Hexagonal TaReGe from first principles

This crystal was built from TaCrGe (P-62m) by replacing Cr by Re.

Method
The geometry is from PBEsol (our DFT code, 420 eV cutoff) under symmetry constraints. Values from the hybrid HSE06 (our DFT code) and the machine-learned potential PET-OMat-S follow a separate relaxation.

Computing times, on virtual CPUs of a shared AMD EPYC server
Method | k-points | One run
PBEsol (our DFT code) | 6×6×10 | 43 s on 1 CPU
MS-B86bl (VASP) | 6×6×10 | not given
r2SCAN (GPAW) | 6×6×10 | not given
HSE06 (our DFT code) | 6×6×10 | 67 s on 8 CPUs
PET-OMat-S | n/a | under 1 s on 1 CPU
One run is the wall time to compute the 9-atom cell from scratch, at fixed geometry with those k-points, plus any analysis of its bands, orbitals and charges, which differs between methods.

A machine-learned potential finds that this structure, once disturbed, distorts and gains at least 31 meV per atom. HSE06 tends to make a metal's bands too wide and its moments too large, so a GGA is often nearer to measurement. The density of states is a broadened average over interpolated bands, and can be 20% or more from the value at the Fermi level itself.

Structure
data_TaReGe
_symmetry_space_group_name_H-M 'P-62m'
_symmetry_Int_Tables_number 189
_cell_length_a 7.087
_cell_length_b 7.087
_cell_length_c 3.148
_cell_angle_alpha 90
_cell_angle_beta 90
_cell_angle_gamma 120
loop_
_atom_site_label
_atom_site_fract_x
_atom_site_fract_y
_atom_site_fract_z
Re1 0 0.724 0.5
Ge1 0 0 0
Ge2 0.3333 0.6667 0.5
Ta1 0 0.388 0

Stability
At 0 K, PET-OMat-S finds no imaginary vibration in a supercell of 18 atoms.

Properties
Formation energy (eV/atom): PBEsol gives −0.206, HSE06 gives −0.272, PET-OMat-S gives −0.143
Volume per atom (Å³): PBEsol gives 15.22, HSE06 gives 15.31, PET-OMat-S gives 15.74
Bulk modulus (GPa): PET-OMat-S gives 227
Density of states at E_F (states/eV per atom): PBEsol gives 0.54, HSE06 gives 0.37

It has no band gap in PBEsol, and the states at the Fermi level are mainly Re d and Ta d. It has none in HSE06 either.